Crystal record: Na2ClI (I-42d)

Na2ClI was derived from Li2ClI (I-42d) by replacing Li by Na.

The geometry is from r2SCAN (our DFT code, 500 eV cutoff) under symmetry constraints. Single-point runs followed with the hybrid HSE06 (VASP). Values from PBEsol (our DFT code) follow a separate relaxation.

Computing times, on virtual CPUs of a shared AMD EPYC server
Method | k-points | One run
r2SCAN (our DFT code) | 6×6×6 | 69 s on 1 CPU
PBEsol (our DFT code) | 6×6×6 | 47 s on 1 CPU
r2SCAN+D3(BJ) (our DFT code) | 6×6×6 | 93 s on 1 CPU
mTASK (VASP) | 6×6×6 | not given
DSH (our DFT code) | 4×4×4 | 98 s on 2 CPUs
HSE06 (VASP) | 4×4×4 | not given
HSE06+BSE (VASP) | 5×5×5 | not given
One run is the wall time to compute the 8-atom cell from scratch, at fixed geometry with those k-points, plus any analysis of its bands, orbitals and charges, which differs between methods. One run of DSH (our DFT code) leaves out the run for its permittivity. The time of a method with +BSE in its name includes its semilocal bands and screening, but not the run whose gap it borrows.

Spin-orbit coupling is left out of the properties listed below, though the crystal holds I. The formation energy's elemental references include the I2 molecule.

Property | Method and value
Band gap (eV) | r2SCAN gives 4.28, HSE06 gives 4.72, PBEsol gives 3.64
Formation energy (eV/atom) | r2SCAN gives −1.747, PBEsol gives −1.543
Volume per atom (Å³) | r2SCAN gives 36.10, PBEsol gives 35.80
Mean static permittivity | r2SCAN gives 4.0, PBEsol gives 4.3
Bulk modulus (GPa) | PBEsol gives 14
Harmonic-mean electron mass (m_e) | r2SCAN gives 0.405, PBEsol gives 0.391

In r2SCAN the gap is nearly direct; the valence edge is mainly I p; the conduction edge is mainly Na s. mTASK in the program VASP disagrees on the band gap, giving 8.21 eV. The hybrid DSH in our DFT code disagrees on the band gap, giving 6.82 eV. Local-orbital PBEsol in the program CP2K has no result, as it failed a test of convergence. Excitons were added by the Bethe-Salpeter equation (HSE06+BSE, in VASP), on PBEsol bands moved rigidly to the gap of HSE06. In tests, such excitons' binding energies lay up to 35% above those of published calculations. The ions are held still. In a polar crystal their screening weakens the real binding, at times severalfold if it is well under 1 eV. The equation's k-mesh and limited bands can put its refractive index 5% off, or 10% near the absorption edge. HSE06's gap is often 1 to 3 eV too narrow in a wide-gap crystal, and about 1 eV in a thin film, which puts the excitons too low by as much, and an index up to 15% too high. In HSE06+BSE, the lowest direct exciton's binding energy is 0.90 eV, the lowest bright exciton's energy is 3.83 eV and the mean refractive index at 589 nm is 1.79. The binding energy counts from the smallest direct gap, and that exciton is bright.

At 0 K, r2SCAN finds no imaginary vibration at the zone centre.

data_Na2ClI
_symmetry_space_group_name_H-M 'I-42d'
_symmetry_Int_Tables_number 122
_cell_length_a 6.731
_cell_length_b 6.731
_cell_length_c 12.749
_cell_angle_alpha 90
_cell_angle_beta 90
_cell_angle_gamma 90
loop_
_atom_site_label
_atom_site_fract_x
_atom_site_fract_y
_atom_site_fract_z
Na1 0.25 0.2014 0.375
Cl1 0 0 0.5
I1 0 0 0

Na has 2 Cl at 2.68 and 2 I at 3.07 Å.